Relaxed structures: Zn3Al

In Zn3Al, every Zn atom was replaced by Ag, In or Au. Each began in the structure of Zn3Al, and the atoms and the lattice relaxed within its symmetry.

Zn3Al (Cmmm), relaxed in PBEsol (our DFT code):
{"group": "Cmmm", "cell": {"a": 5.417, "b": 7.667, "c": 2.841}, "sites": [["Al", "2b", 0, 0.5, 0], ["Zn", "2a", 0, 0, 0], ["Zn", "4f", 0.25, 0.25, 0.5]]}

Zn3Al (Cmmm), relaxed in optPBE-vdW (VASP):
{"group": "Cmmm", "cell": {"a": 5.445, "b": 7.916, "c": 2.959}, "sites": [["Al", "2b", 0, 0.5, 0], ["Zn", "2a", 0, 0, 0], ["Zn", "4f", 0.25, 0.25, 0.5]]}

Zn3Al (Cmmm), relaxed in vdW-DF-cx (VASP):
{"group": "Cmmm", "cell": {"a": 5.441, "b": 7.706, "c": 2.864}, "sites": [["Al", "2b", 0, 0.5, 0], ["Zn", "2a", 0, 0, 0], ["Zn", "4f", 0.25, 0.25, 0.5]]}

Zn3Al (Cmmm), relaxed in r2SCAN+SOC (our DFT code):
{"group": "Cmmm", "cell": {"a": 5.414, "b": 7.704, "c": 2.849}, "sites": [["Al", "2b", 0, 0.5, 0], ["Zn", "2a", 0, 0, 0], ["Zn", "4f", 0.25, 0.25, 0.5]]}

Zn3Al (Cmmm), relaxed in HSE06 (our DFT code) (doubtful: it relaxed to a cell whose proportions differ from the given one's by over 8%):
{"group": "Cmmm", "cell": {"a": 5.734, "b": 7.946, "c": 2.75}, "sites": [["Al", "2b", 0, 0.5, 0], ["Zn", "2a", 0, 0, 0], ["Zn", "4f", 0.25, 0.25, 0.5]]}

Zn3Al (Cmmm), relaxed in AM05 (SIESTA):
{"group": "Cmmm", "cell": {"a": 5.381, "b": 7.567, "c": 2.783}, "sites": [["Al", "2b", 0, 0.5, 0], ["Zn", "2a", 0, 0, 0], ["Zn", "4f", 0.25, 0.25, 0.5]]}

Ag3Al (Cmmm), relaxed in r2SCAN (our DFT code):
{"group": "Cmmm", "cell": {"a": 5.746, "b": 7.949, "c": 2.93}, "sites": [["Ag", "2a", 0, 0, 0], ["Ag", "4f", 0.25, 0.25, 0.5], ["Al", "2b", 0, 0.5, 0]]}

Ag3Al (Cmmm), relaxed in PBEsol (our DFT code):
{"group": "Cmmm", "cell": {"a": 5.676, "b": 7.897, "c": 2.909}, "sites": [["Ag", "2a", 0, 0, 0], ["Ag", "4f", 0.25, 0.25, 0.5], ["Al", "2b", 0, 0.5, 0]]}

Ag3Al (Cmmm), relaxed in optPBE-vdW (VASP):
{"group": "Cmmm", "cell": {"a": 5.801, "b": 8.103, "c": 2.968}, "sites": [["Ag", "2a", 0, 0, 0], ["Ag", "4f", 0.25, 0.25, 0.5], ["Al", "2b", 0, 0.5, 0]]}

Ag3Al (Cmmm), relaxed in vdW-DF-cx (VASP):
{"group": "Cmmm", "cell": {"a": 5.693, "b": 7.915, "c": 2.914}, "sites": [["Ag", "2a", 0, 0, 0], ["Ag", "4f", 0.25, 0.25, 0.5], ["Al", "2b", 0, 0.5, 0]]}

Ag3Al (Cmmm), relaxed in r2SCAN+SOC (our DFT code):
{"group": "Cmmm", "cell": {"a": 5.743, "b": 7.945, "c": 2.929}, "sites": [["Ag", "2a", 0, 0, 0], ["Ag", "4f", 0.25, 0.25, 0.5], ["Al", "2b", 0, 0.5, 0]]}

Ag3Al (Cmmm), relaxed in HSE06 (our DFT code):
{"group": "Cmmm", "cell": {"a": 5.766, "b": 8.149, "c": 2.897}, "sites": [["Ag", "2a", 0, 0, 0], ["Ag", "4f", 0.25, 0.25, 0.5], ["Al", "2b", 0, 0.5, 0]]}

Ag3Al (Cmmm), relaxed in AM05 (SIESTA):
{"group": "Cmmm", "cell": {"a": 5.695, "b": 7.849, "c": 2.905}, "sites": [["Ag", "2a", 0, 0, 0], ["Ag", "4f", 0.25, 0.25, 0.5], ["Al", "2b", 0, 0.5, 0]]}

In3Al (Cmmm), unstable to distortion according to a learned potential, relaxed in r2SCAN (our DFT code):
{"group": "Cmmm", "cell": {"a": 6.644, "b": 8.78, "c": 3.288}, "sites": [["Al", "2b", 0, 0.5, 0], ["In", "2a", 0, 0, 0], ["In", "4f", 0.25, 0.25, 0.5]]}

In3Al (Cmmm), unstable to distortion according to a learned potential, relaxed in PBEsol (our DFT code):
{"group": "Cmmm", "cell": {"a": 6.597, "b": 8.695, "c": 3.276}, "sites": [["Al", "2b", 0, 0.5, 0], ["In", "2a", 0, 0, 0], ["In", "4f", 0.25, 0.25, 0.5]]}

In3Al (Cmmm), unstable to distortion according to a learned potential, relaxed in optPBE-vdW (VASP):
{"group": "Cmmm", "cell": {"a": 6.862, "b": 8.951, "c": 3.359}, "sites": [["Al", "2b", 0, 0.5, 0], ["In", "2a", 0, 0, 0], ["In", "4f", 0.25, 0.25, 0.5]]}

In3Al (Cmmm), unstable to distortion according to a learned potential, relaxed in vdW-DF-cx (VASP):
{"group": "Cmmm", "cell": {"a": 6.689, "b": 8.726, "c": 3.269}, "sites": [["Al", "2b", 0, 0.5, 0], ["In", "2a", 0, 0, 0], ["In", "4f", 0.25, 0.25, 0.5]]}

In3Al (Cmmm), unstable to distortion according to a learned potential, relaxed in r2SCAN+SOC (our DFT code):
{"group": "Cmmm", "cell": {"a": 6.637, "b": 8.773, "c": 3.289}, "sites": [["Al", "2b", 0, 0.5, 0], ["In", "2a", 0, 0, 0], ["In", "4f", 0.25, 0.25, 0.5]]}

Au3Al (P4/mmm), unstable to distortion according to a learned potential, relaxed in r2SCAN (our DFT code):
{"group": "P4/mmm", "cell": {"a": 4.044, "c": 4.113}, "sites": [["Al", "1c", 0.5, 0.5, 0], ["Au", "1a", 0, 0, 0], ["Au", "2e", 0, 0.5, 0.5]]}

Au3Al (P4/mmm), unstable to distortion according to a learned potential, relaxed in PBEsol (our DFT code):
{"group": "P4/mmm", "cell": {"a": 4.017, "c": 4.087}, "sites": [["Al", "1c", 0.5, 0.5, 0], ["Au", "1a", 0, 0, 0], ["Au", "2e", 0, 0.5, 0.5]]}

Au3Al (P4/mmm), unstable to distortion according to a learned potential, relaxed in optPBE-vdW (VASP):
{"group": "P4/mmm", "cell": {"a": 4.092, "c": 4.192}, "sites": [["Al", "1c", 0.5, 0.5, 0], ["Au", "1a", 0, 0, 0], ["Au", "2e", 0, 0.5, 0.5]]}

Au3Al (P4/mmm), unstable to distortion according to a learned potential, relaxed in vdW-DF-cx (VASP):
{"group": "P4/mmm", "cell": {"a": 4.025, "c": 4.106}, "sites": [["Al", "1c", 0.5, 0.5, 0], ["Au", "1a", 0, 0, 0], ["Au", "2e", 0, 0.5, 0.5]]}

Au3Al (P4/mmm), unstable to distortion according to a learned potential, relaxed in r2SCAN+SOC (our DFT code):
{"group": "P4/mmm", "cell": {"a": 4.042, "c": 4.081}, "sites": [["Al", "1c", 0.5, 0.5, 0], ["Au", "1a", 0, 0, 0], ["Au", "2e", 0, 0.5, 0.5]]}

Au3Al (P4/mmm), unstable to distortion according to a learned potential, relaxed in HSE06 (our DFT code):
{"group": "P4/mmm", "cell": {"a": 4.036, "c": 4.142}, "sites": [["Al", "1c", 0.5, 0.5, 0], ["Au", "1a", 0, 0, 0], ["Au", "2e", 0, 0.5, 0.5]]}

Ag3Al (Cmmm), held on the lattice of Zn3Al, relaxed in r2SCAN (our DFT code):
{"group": "Cmmm", "cell": {"a": 5.416, "b": 7.703, "c": 2.848}, "sites": [["Ag", "2a", 0, 0, 0], ["Ag", "4f", 0.25, 0.25, 0.5], ["Al", "2b", 0, 0.5, 0]]}

Ag3Al (Cmmm), held on the lattice of Zn3Al, relaxed in PBEsol (our DFT code):
{"group": "Cmmm", "cell": {"a": 5.414, "b": 7.666, "c": 2.843}, "sites": [["Ag", "2a", 0, 0, 0], ["Ag", "4f", 0.25, 0.25, 0.5], ["Al", "2b", 0, 0.5, 0]]}

Ag3Al (Cmmm), held on the lattice of Zn3Al, relaxed in optPBE-vdW (VASP):
{"group": "Cmmm", "cell": {"a": 5.446, "b": 7.916, "c": 2.958}, "sites": [["Ag", "2a", 0, 0, 0], ["Ag", "4f", 0.25, 0.25, 0.5], ["Al", "2b", 0, 0.5, 0]]}

Ag3Al (Cmmm), held on the lattice of Zn3Al, relaxed in vdW-DF-cx (VASP):
{"group": "Cmmm", "cell": {"a": 5.442, "b": 7.705, "c": 2.863}, "sites": [["Ag", "2a", 0, 0, 0], ["Ag", "4f", 0.25, 0.25, 0.5], ["Al", "2b", 0, 0.5, 0]]}

Ag3Al (Cmmm), held on the lattice of Zn3Al, relaxed in r2SCAN+SOC (our DFT code):
{"group": "Cmmm", "cell": {"a": 5.415, "b": 7.703, "c": 2.848}, "sites": [["Ag", "2a", 0, 0, 0], ["Ag", "4f", 0.25, 0.25, 0.5], ["Al", "2b", 0, 0.5, 0]]}

Ag3Al (Cmmm), held on the lattice of Zn3Al, relaxed in HSE06 (our DFT code) (doubtful: it relaxed to a cell whose proportions differ from the given one's by over 8%):
{"group": "Cmmm", "cell": {"a": 5.737, "b": 7.945, "c": 2.748}, "sites": [["Ag", "2a", 0, 0, 0], ["Ag", "4f", 0.25, 0.25, 0.5], ["Al", "2b", 0, 0.5, 0]]}
